Relaxed structures: Mg2Zn6S7Se

In Mg2Zn6S7Se, one Zn atom in 12 (site 1 of 6) was replaced by Cu or In. All runs used one cell of 32 atoms, in which the atoms and the lattice relaxed.

Mg2Zn6S7Se (Cm), relaxed in r2SCAN+SOC:
{"group": "Cm", "cell": {"a": 26.256, "b": 3.879, "c": 6.728, "beta": 104.78}, "sites": [["Mg", "2a", 0.1246, 0, 0.4566], ["Mg", "2a", 0.4984, 0, 0.5027], ["S", "2a", 0.0291, 0, 0.3543], ["S", "2a", 0.0334, 0.5, 0.8755], ["S", "2a", 0.1569, 0.5, 0.6649], ["S", "2a", 0.1576, 0, 0.1503], ["S", "2a", 0.2798, 0.5, 0.447], ["S", "2a", 0.4024, 0, 0.4062], ["S", "2a", 0.408, 0.5, 0.9033], ["Se", "2a", 0.2828, 0, 0.9483], ["Zn", "2a", 0.0006, 0, 0.9972], ["Zn", "2a", 0.1265, 0.5, 0.9618], ["Zn", "2a", 0.2485, 0.5, 0.7415], ["Zn", "2a", 0.2497, 0, 0.2557], ["Zn", "2a", 0.3725, 0.5, 0.541], ["Zn", "2a", 0.3791, 0, 0.0436]]}

Cu substituting for Zn (site 1 of 6) in Mg2Zn6S7Se (Cm), 1 in 12, relaxed in r2SCAN:
32
Lattice="-0.0002 -7.715 -0.0006 1.708 3.8571 -6.4823 11.4382 1.9295 6.5151" pbc="T T T"
Zn 1.699 -3.863 -6.446
Zn 1.701 0.006 -6.447
S 2.26 -1.929 -5.234
S 2.253 1.929 -5.216
Zn 4.527 -1.928 -4.593
Zn 4.524 1.928 -4.588
Se 8.16 0 -2.467
Se 8.103 3.857 -2.465
S 4.733 -1.926 -2.271
S 4.734 1.925 -2.267
S 1.27 -3.855 -1.909
S 1.267 -0.002 -1.908
Zn 6.948 -1.908 -1.586
Zn 6.95 1.908 -1.584
Mg 3.622 -3.858 -1.342
Mg 3.617 0 -1.337
S 10.88 -1.903 -0.552
S 10.882 1.904 -0.552
S 7.173 -1.928 0.735
S 7.174 1.928 0.736
S 3.864 -3.856 1.072
S 3.868 -0.001 1.078
Zn 9.452 -1.938 1.338
Zn 9.454 1.939 1.338
Zn 6.14 -3.857 1.603
Zn 6.151 0 1.589
S 9.864 -3.857 2.626
S 9.896 0 2.608
Mg 12.217 -3.857 3.25
Mg 12.25 0.001 3.237
Cu 8.779 -3.857 4.676
Zn 8.756 0.001 4.675

Cu substituting for Zn (site 1 of 6) in Mg2Zn6S7Se (Cm), 1 in 12, relaxed in PBEsol:
32
Lattice="0 -7.6657 -0.0009 1.7 3.8321 -6.4481 11.379 1.9172 6.4792" pbc="T T T"
S 2.257 -1.917 -5.213
S 2.246 1.916 -5.192
Zn 4.507 -1.916 -4.574
Zn 4.502 1.915 -4.569
Se 8.138 0 -2.451
Se 8.069 3.833 -2.452
S 4.719 -1.913 -2.268
S 4.721 1.912 -2.265
S 1.255 -3.832 -1.89
S 1.25 -0.002 -1.89
Zn 6.915 -1.893 -1.579
Zn 6.917 1.893 -1.577
Mg 3.604 -3.834 -1.334
Mg 3.595 0 -1.329
S 10.82 -1.883 -0.553
S 10.822 1.884 -0.553
Zn 13.061 -1.922 0.071
Zn 13.063 1.922 0.07
S 7.137 -1.916 0.728
S 7.138 1.917 0.729
S 3.852 -3.831 1.075
S 3.855 -0.002 1.08
Zn 9.405 -1.929 1.325
Zn 9.406 1.93 1.326
Zn 6.114 -3.832 1.597
Zn 6.125 0 1.58
S 9.79 -3.832 2.615
S 9.83 0 2.588
Mg 12.14 -3.832 3.224
Mg 12.181 0 3.212
Cu 8.743 -3.832 4.656
Zn 8.719 0.001 4.655

Cu substituting for Zn (site 1 of 6) in Mg2Zn6S7Se (Cm), 1 in 12, relaxed in r2SCAN+SOC:
32
Lattice="0 -7.7148 -0.0005 1.7091 3.857 -6.483 11.4347 1.9291 6.5128" pbc="T T T"
Zn 1.7 -3.862 -6.448
Zn 1.702 0.004 -6.449
S 2.26 -1.929 -5.234
S 2.253 1.928 -5.219
Zn 4.528 -1.928 -4.594
Zn 4.524 1.928 -4.59
Se 8.158 0 -2.469
Se 8.102 3.857 -2.468
S 4.732 -1.926 -2.272
S 4.734 1.925 -2.269
S 1.27 -3.857 -1.909
S 1.267 -0.001 -1.909
Zn 6.948 -1.909 -1.587
Zn 6.949 1.908 -1.585
Mg 3.622 -3.858 -1.343
Mg 3.617 0 -1.338
S 10.877 -1.903 -0.554
S 10.878 1.904 -0.554
S 7.172 -1.928 0.734
S 7.172 1.928 0.735
S 3.864 -3.856 1.072
S 3.867 -0.001 1.077
Zn 9.452 -1.938 1.336
Zn 9.453 1.939 1.337
Zn 6.14 -3.857 1.602
Zn 6.15 0 1.588
S 9.861 -3.857 2.625
S 9.893 0 2.606
Mg 12.215 -3.857 3.245
Mg 12.248 0 3.236
Cu 8.777 -3.857 4.675
Zn 8.754 0.001 4.673

In substituting for Zn (site 1 of 6) in Mg2Zn6S7Se (Cm), 1 in 12, relaxed in r2SCAN:
32
Lattice="-0.0038 -7.851 -0.009 1.7455 3.9188 -6.5851 11.4315 1.9758 6.5596" pbc="T T T"
Zn 1.807 0.025 -6.522
Zn 1.806 3.893 -6.528
S 2.275 -1.97 -5.33
S 2.373 1.961 -5.304
Zn 4.558 -1.969 -4.677
Zn 4.625 1.959 -4.658
Mg 0.899 1.955 -3.346
Se 7.995 -0.005 -2.582
Se 8.097 3.924 -2.544
S 4.704 -1.975 -2.332
S 4.719 1.969 -2.312
S 1.242 -3.931 -1.961
S 1.268 -0.006 -1.953
Zn 6.933 -1.983 -1.633
Zn 6.946 1.976 -1.622
Mg 3.608 -3.927 -1.385
Mg 3.64 -0.005 -1.372
S 10.94 -2.115 -0.495
S 10.943 2.167 -0.451
S 7.149 -1.958 0.709
S 7.158 1.96 0.718
S 3.841 -3.933 1.053
S 3.861 0.011 1.073
Zn 9.429 -1.946 1.3
Zn 9.425 1.945 1.322
Zn 6.129 -3.928 1.551
Zn 6.145 0.005 1.587
S 10.027 -3.928 2.38
S 9.878 -0.002 2.599
Mg 12.259 0.011 3.226
In 8.879 -3.878 4.692
Zn 8.72 0.019 4.678

In substituting for Zn (site 1 of 6) in Mg2Zn6S7Se (Cm), 1 in 12, relaxed in PBEsol:
32
Lattice="-0.0032 -7.8065 -0.0062 1.7361 3.8988 -6.5523 11.3752 1.9616 6.5258" pbc="T T T"
Zn 1.795 0.025 -6.484
Zn 1.795 3.876 -6.491
S 2.274 -1.956 -5.308
S 2.367 1.952 -5.285
Zn 4.54 -1.956 -4.654
Zn 4.605 1.949 -4.636
Mg 0.891 1.945 -3.336
Se 7.97 -0.004 -2.565
Se 8.06 3.902 -2.53
S 4.691 -1.963 -2.327
S 4.704 1.959 -2.309
S 1.226 -3.906 -1.943
S 1.253 -0.005 -1.936
Zn 6.901 -1.969 -1.624
Zn 6.912 1.964 -1.614
Mg 3.589 -3.903 -1.375
Mg 3.622 -0.005 -1.363
S 10.886 -2.106 -0.483
S 10.888 2.153 -0.444
S 7.108 -1.948 0.705
S 7.116 1.947 0.712
S 3.827 -3.912 1.059
S 3.844 0.011 1.077
Zn 9.37 -1.931 1.294
Zn 9.366 1.925 1.314
Zn 6.102 -3.907 1.547
Zn 6.114 0.004 1.58
S 9.966 -3.906 2.359
S 9.816 -0.004 2.583
Mg 12.196 0.01 3.203
In 8.852 -3.862 4.672
Zn 8.678 0.015 4.654

In substituting for Zn (site 1 of 6) in Mg2Zn6S7Se (Cm), 1 in 12, relaxed in r2SCAN+SOC:
32
Lattice="-0.0037 -7.8511 -0.0089 1.7453 3.9189 -6.5847 11.4329 1.9757 6.5598" pbc="T T T"
Zn 1.807 0.025 -6.522
Zn 1.807 3.894 -6.528
S 2.275 -1.97 -5.33
S 2.372 1.961 -5.304
Zn 4.558 -1.969 -4.677
Zn 4.625 1.959 -4.657
Mg 0.899 1.955 -3.346
Se 7.995 -0.005 -2.582
Se 8.098 3.924 -2.543
S 4.705 -1.975 -2.331
S 4.72 1.969 -2.312
S 1.243 -3.931 -1.961
S 1.269 -0.006 -1.954
Zn 6.933 -1.983 -1.633
Zn 6.946 1.976 -1.621
Mg 3.608 -3.927 -1.385
Mg 3.64 -0.005 -1.372
S 10.941 -2.115 -0.494
S 10.945 2.166 -0.451
S 7.15 -1.958 0.71
S 7.159 1.96 0.718
S 3.841 -3.933 1.053
S 3.861 0.011 1.073
Zn 9.43 -1.946 1.301
Zn 9.427 1.945 1.323
Zn 6.129 -3.928 1.55
Zn 6.146 0.005 1.587
S 10.027 -3.927 2.382
S 9.88 -0.002 2.6
Mg 12.26 0.011 3.227
In 8.877 -3.879 4.693
Zn 8.721 0.018 4.678
